Monoclinic Cd6SeTe5 from first principles

This crystal was derived from Pb6SeTe5 (P2/m; itself made from PbTe by substitution) by replacing Pb by Cd.

Structure relaxed by r2SCAN in the program VASP. Relaxed separately: PBEsol (VASP) and the machine-learned potential PET-OMAD-S.

Computing times, on virtual CPUs of a shared server
Method | k-points | One run
r2SCAN (VASP) | 4×8×3 | not given
r2SCAN (GPAW) | 4×8×3 | 17 min on 8 CPUs
PBEsol (VASP) | 4×8×3 | not given
rSCAN (GPAW) | 4×8×3 | 18 min on 8 CPUs
PET-OMAD-S | n/a | under 1 s on 1 CPU
One run is the wall time to compute the 12-atom cell from scratch, at fixed geometry with those k-points, plus any analysis of its bands, orbitals and charges, which differs between methods.

A machine-learned potential finds that this structure, once disturbed, distorts and gains at least 65 meV per atom. The density of states is a broadened average over interpolated bands, and can be 20% or more from the value at the Fermi level itself. The orbitals' densities at the program's own Fermi level add up to more than the r2SCAN density of states. Two such values in three are over 10% too low, and some by half.

The crystal is monoclinic, P2/m (No. 10), with a = 7.454 Å, b = 4.247 Å, c = 10.487 Å, β = 90.2°. Its sites are Se 1a (0, 0, 0); Te 2m (0.305, 0, 0.3379), 1e (1/2, 1/2, 0), 2n (0.187, 1/2, 0.6761); Cd 2m (0.689, 0, 0.1553), 1c (0, 0, 1/2), 2n (0.156, 1/2, 0.1600), 1h (1/2, 1/2, 1/2).

Formation energy (eV/atom): r2SCAN gives −0.426, PBEsol gives −0.283, PET-OMAD-S gives −0.290
Volume per atom (Å³): r2SCAN gives 27.66, PBEsol gives 26.30, PET-OMAD-S gives 26.22
Bulk modulus (GPa): PET-OMAD-S gives 55
Density of states within 0.4 eV of E_F (states/eV per atom): r2SCAN gives 0.21, PBEsol gives 0.32

It has no band gap in r2SCAN, and the states at the Fermi level are mainly Te p.

At 0 K, PET-OMAD-S finds no imaginary vibration in a supercell of 24 atoms.